Relaxed structures: W2S3Se

The S and Se atoms of W2S3Se were arranged in different patterns on the sites that they share. All patterns used one cell of 12 atoms with 8 of these sites, and the atoms and the lattice relaxed.

W2S3Se (R3m), R3m order with 20% unlike pairs, relaxed in r2SCAN+D3(BJ):
{"group": "R3m", "cell": {"a": 3.2, "c": 75.385}, "sites": [["S", "3a", 0, 0, 0.0611], ["S", "3a", 0, 0, 0.3128], ["S", "3a", 0, 0, 0.3539], ["S", "3a", 0, 0, 0.6056], ["S", "3a", 0, 0, 0.8125], ["S", "3a", 0, 0, 0.8536], ["Se", "3a", 0, 0, 0.1041], ["Se", "3a", 0, 0, 0.5626], ["W", "3a", 0, 0, 0], ["W", "3a", 0, 0, 0.2519], ["W", "3a", 0, 0, 0.4997], ["W", "3a", 0, 0, 0.7481]]}

W2S3Se (R3m), R3m order with 20% unlike pairs, relaxed in rVV10:
{"group": "R3m", "cell": {"a": 3.249, "c": 75.739}, "sites": [["S", "3a", 0, 0, 0.0608], ["S", "3a", 0, 0, 0.3126], ["S", "3a", 0, 0, 0.3541], ["S", "3a", 0, 0, 0.6059], ["S", "3a", 0, 0, 0.8123], ["S", "3a", 0, 0, 0.8538], ["Se", "3a", 0, 0, 0.1044], ["Se", "3a", 0, 0, 0.5623], ["W", "3a", 0, 0, 0], ["W", "3a", 0, 0, 0.252], ["W", "3a", 0, 0, 0.4997], ["W", "3a", 0, 0, 0.748]]}

W2S3Se (R3m), R3m order with 20% unlike pairs, relaxed in r2SCAN+D3(BJ)-ATM:
{"group": "R3m", "cell": {"a": 3.204, "c": 76.248}, "sites": [["S", "3a", 0, 0, 0.0613], ["S", "3a", 0, 0, 0.313], ["S", "3a", 0, 0, 0.3537], ["S", "3a", 0, 0, 0.6054], ["S", "3a", 0, 0, 0.8128], ["S", "3a", 0, 0, 0.8534], ["Se", "3a", 0, 0, 0.1039], ["Se", "3a", 0, 0, 0.5628], ["W", "3a", 0, 0, 0], ["W", "3a", 0, 0, 0.2519], ["W", "3a", 0, 0, 0.4997], ["W", "3a", 0, 0, 0.7481]]}

W2S3Se (R3m), R3m order with 15% unlike pairs, relaxed in r2SCAN+D3(BJ):
{"group": "R3m", "cell": {"a": 3.2, "c": 75.415}, "sites": [["S", "3a", 0, 0, 0.0619], ["S", "3a", 0, 0, 0.103], ["S", "3a", 0, 0, 0.3135], ["S", "3a", 0, 0, 0.3546], ["S", "3a", 0, 0, 0.8103], ["S", "3a", 0, 0, 0.8514], ["Se", "3a", 0, 0, 0.5602], ["Se", "3a", 0, 0, 0.6053], ["W", "3a", 0, 0, 0.0008], ["W", "3a", 0, 0, 0.2494], ["W", "3a", 0, 0, 0.4975], ["W", "3a", 0, 0, 0.7492]]}

W2S3Se (R3m), R3m order with 15% unlike pairs, relaxed in rVV10:
{"group": "R3m", "cell": {"a": 3.248, "c": 75.765}, "sites": [["S", "3a", 0, 0, 0.0617], ["S", "3a", 0, 0, 0.1032], ["S", "3a", 0, 0, 0.3135], ["S", "3a", 0, 0, 0.355], ["S", "3a", 0, 0, 0.81], ["S", "3a", 0, 0, 0.8515], ["Se", "3a", 0, 0, 0.5599], ["Se", "3a", 0, 0, 0.6056], ["W", "3a", 0, 0, 0.0009], ["W", "3a", 0, 0, 0.2494], ["W", "3a", 0, 0, 0.4974], ["W", "3a", 0, 0, 0.7492]]}

W2S3Se (R3m), R3m order with 5% unlike pairs, relaxed in r2SCAN+D3(BJ):
{"group": "R3m", "cell": {"a": 3.2, "c": 75.411}, "sites": [["S", "3a", 0, 0, 0.1477], ["S", "3a", 0, 0, 0.1888], ["S", "3a", 0, 0, 0.4405], ["S", "3a", 0, 0, 0.6444], ["S", "3a", 0, 0, 0.8961], ["S", "3a", 0, 0, 0.9372], ["Se", "3a", 0, 0, 0.3975], ["Se", "3a", 0, 0, 0.6874], ["W", "3a", 0, 0, 0.25], ["W", "3a", 0, 0, 0.5016], ["W", "3a", 0, 0, 0.7535], ["W", "3a", 0, 0, 0.9981]]}

W2S3Se (R3m), R3m order with 5% unlike pairs, relaxed in rVV10:
{"group": "R3m", "cell": {"a": 3.249, "c": 75.763}, "sites": [["S", "3a", 0, 0, 0.1476], ["S", "3a", 0, 0, 0.1891], ["S", "3a", 0, 0, 0.4409], ["S", "3a", 0, 0, 0.644], ["S", "3a", 0, 0, 0.8958], ["S", "3a", 0, 0, 0.9373], ["Se", "3a", 0, 0, 0.3973], ["Se", "3a", 0, 0, 0.6876], ["W", "3a", 0, 0, 0.2499], ["W", "3a", 0, 0, 0.5017], ["W", "3a", 0, 0, 0.7537], ["W", "3a", 0, 0, 0.9979]]}

W2S3Se (R3m), R3m order with 5% unlike pairs, relaxed in r2SCAN+D3(BJ)-ATM:
{"group": "R3m", "cell": {"a": 3.204, "c": 76.261}, "sites": [["S", "3a", 0, 0, 0.1479], ["S", "3a", 0, 0, 0.1886], ["S", "3a", 0, 0, 0.4403], ["S", "3a", 0, 0, 0.6446], ["S", "3a", 0, 0, 0.8963], ["S", "3a", 0, 0, 0.9369], ["Se", "3a", 0, 0, 0.3977], ["Se", "3a", 0, 0, 0.6871], ["W", "3a", 0, 0, 0.25], ["W", "3a", 0, 0, 0.5016], ["W", "3a", 0, 0, 0.7535], ["W", "3a", 0, 0, 0.9981]]}
